Orthorhombic BaSrAu4Al2Sn2 from first principles

BaSrAu4Al2Sn2 was built from BaAu2AlSn (P4/nmm) by replacing 50% of the Ba by Sr in an ordered pattern.

Method
r2SCAN: meta-GGA DFT (VASP), gave the structure
PBEsol: plane-wave DFT (VASP), relaxed for itself
MACE-MPA-0: machine-learned potential, relaxed for itself
SOGGA11: plane-wave DFT (VASP), relaxed for itself

Computing times, on virtual CPUs of a shared Intel Xeon server
Method | k-points | One run
r2SCAN (VASP) | 5×5×5 | 4.7 min on 16 CPUs
PBEsol (VASP) | 5×5×5 | 2.2 min on 16 CPUs
SOGGA11 (VASP) | 5×5×5 | 4.1 min on 16 CPUs
MACE-MPA-0 | n/a | 1 s on 1 CPU
One run is the wall time to compute the 20-atom cell from scratch, at fixed geometry with those k-points, plus any analysis of its bands, orbitals and charges, which differs between methods.

SOGGA11 is a GGA of the Minnesota family, which keeps the gradient expansion to second order and was otherwise fitted to molecules. The density of states is a broadened average over interpolated bands, and can be 20% or more from the value at the Fermi level itself.

Structure
data_BaSrAu4Al2Sn2
_symmetry_space_group_name_H-M 'Imma'
_symmetry_Int_Tables_number 74
_cell_length_a 6.552
_cell_length_b 6.568
_cell_length_c 22.079
_cell_angle_alpha 90
_cell_angle_beta 90
_cell_angle_gamma 90
loop_
_atom_site_label
_atom_site_fract_x
_atom_site_fract_y
_atom_site_fract_z
Al1 0 0.25 0.5519
Al2 0 0.25 0.0557
Sn1 0.25 0.0059 0.75
Sr1 0 0.75 0.1191
Ba1 0 0.25 0.3793
Au1 0.2434 0 0
Au2 0 0.25 0.6671
Au3 0 0.25 0.1707

Properties
Property | Method and value
Formation energy (eV/atom) | r2SCAN gives −0.663, PBEsol gives −0.643, MACE-MPA-0 gives −0.618, SOGGA11 gives −0.684
Volume per atom (Å³) | r2SCAN gives 23.76, PBEsol gives 23.16, MACE-MPA-0 gives 24.55, SOGGA11 gives 24.30
Density of states within 0.4 eV of E_F (states/eV per atom) | r2SCAN gives 0.41, PBEsol gives 0.44, SOGGA11 gives 0.44

It has no band gap in r2SCAN. With 6×6×6 k-points in place of 5×5×5, r2SCAN gives a density of states within 0.4 eV of E_F of 0.45 states/eV per atom.

Stability
At 0 K, MACE-MPA-0 finds a vibration that is very soft or unstable.